Computed properties of Sr6As3P (Cm)

Sr6As3P was modelled from Sr3P2 (P-3m1) by replacing 75% of the P by As in an ordered pattern.

PBEsol: plane-wave DFT (our DFT code), gave the structure
HSE06: hybrid DFT (our DFT code), relaxed for itself
PET-MAD-S 1.6: machine-learned potential, relaxed for itself

Computing times, on virtual CPUs of a shared AMD EPYC server
Method | k-points | One run
PBEsol (our DFT code) | 5×5×5 | 90 s on 1 CPU
r2SCAN (VASP) | 5×5×5 | not given
TASK (VASP) | 5×5×5 | not given
HSE06 (our DFT code) | 3×3×3 | 79 s on 2 CPUs
HSE06 (VASP) | 3×3×3 | not given
PET-MAD-S 1.6 | n/a | under 1 s on 1 CPU
One run is the wall time to compute the 10-atom cell from scratch, at fixed geometry with those k-points, plus any analysis of its bands, orbitals and charges, which differs between methods. Semilocal runs correct the energies, forces and stresses of HSE06 (our DFT code) for a coarse k-mesh, and a single run's time leaves them out.

The formation energy's elemental references include orthorhombic P. The HSE06 k-mesh is coarse, which can put its gap about 0.05 eV off. A review of the runs doubts the band gap and volume per atom from r2SCAN (VASP), HSE06 (our DFT code) and PET-MAD-S 1.6, as this method may have relaxed the cell to another structure than the given one.

Property | Method and value
Band gap (eV) | PBEsol gives 0.55, HSE06 gives 1.82
Formation energy (eV/atom) | PBEsol gives −1.094, HSE06 gives −1.215, PET-MAD-S 1.6 gives −1.323
Volume per atom (Å³) | PBEsol gives 31.04, HSE06 gives 33.18, PET-MAD-S 1.6 gives 32.97
Bulk modulus (GPa) | PBEsol gives 36, HSE06 gives 29, PET-MAD-S 1.6 gives 23

In PBEsol the gap is indirect; the valence edge is mainly As p and P p; the conduction edge is mainly Sr d.

At 0 K, PBEsol finds no imaginary vibration at the zone centre.

data_Sr6As3P
_symmetry_space_group_name_H-M 'Cm'
_symmetry_Int_Tables_number 8
_cell_length_a 16.11
_cell_length_b 5.175
_cell_length_c 8.96
_cell_angle_alpha 90
_cell_angle_beta 123.78
_cell_angle_gamma 90
loop_
_atom_site_label
_atom_site_fract_x
_atom_site_fract_y
_atom_site_fract_z
P1 0.8913 0 0.2242
As1 0.3926 0 0.7263
As2 0.1069 0 0.7735
As3 0.6069 0 0.2736
Sr1 0.998 0 0.0005
Sr2 0.4993 0 0.4971
Sr3 0.659 0 0.9917
Sr4 0.1577 0 0.4916
Sr5 0.344 0 0.0148
Sr6 0.8443 0 0.5069